Crystal record: V3FeO6 (R3)

V3FeO6 was built from Fe2O3 (R-3c) by replacing 75% of the Fe by V in an ordered pattern.

We optimised the atoms and lattice with plane-wave r2SCAN in our DFT code, keeping the symmetry. For comparison we relaxed it with the machine-learned potential PET-OMat-S and the hybrid HSE03 (our DFT code).

Computing times, on virtual CPUs of a shared AMD EPYC server
Method | k-points | One run
r2SCAN (our DFT code) | 8×8×8 | 3.2 min on 1 CPU
HSE03 (our DFT code) | 8×8×8 | 1.7 min on 12 CPUs
HSE06 (our DFT code) | 8×8×8 | 1.7 min on 12 CPUs
HSE06 (VASP) | 5×5×5 | not given
PET-OMat-S | n/a | under 1 s on 1 CPU
One run is the wall time to compute the 10-atom cell from scratch, at fixed geometry with those k-points, plus any analysis of its bands, orbitals and charges, which differs between methods.

r2SCAN tends to overstate a metal's moments. r2SCAN often misses the gap of magnetic compounds like this one. HSE03 is the screened hybrid HSE with about the range that was first printed for it, which is shorter than HSE06's. The spins were started parallel, and another order may lie lower.

The crystal is trigonal, R3 (No. 146, hexagonal axes), with a = 5.017 Å, c = 13.730 Å. Its sites are O 9b (0.3220, 0.0067, 0.2528), 9b (0.6509, 0.0232, 0.0837); V 3a (0, 0, 0.3451), 3a (0, 0, 0.6500), 3a (0, 0, 0.8497); Fe 3a (0, 0, 0.1458).

Formation energy (eV/atom): r2SCAN gives −2.368
Spin moment per atom (μB): r2SCAN gives 0.93, HSE03 gives 1.10
Volume per atom (Å³): r2SCAN gives 9.98, PET-OMat-S gives 10.66, HSE03 gives 10.17
Bulk modulus (GPa): PET-OMat-S gives 172

It has no band gap in r2SCAN, and the states at the Fermi level are mainly V d and Fe d. PBEsol+DMFT in the program w2dynamics has no result, as it moved more charge than its fixed density allows.

At 0 K, r2SCAN finds it unstable, with imaginary vibration at the zone centre (down to 710i cm⁻¹), though PBEsol in our DFT code finds no imaginary vibration at the zone centre. Its r2SCAN energy of mixing from Fe2O3 and V2O3 in the R-3c structure is −41 meV/atom.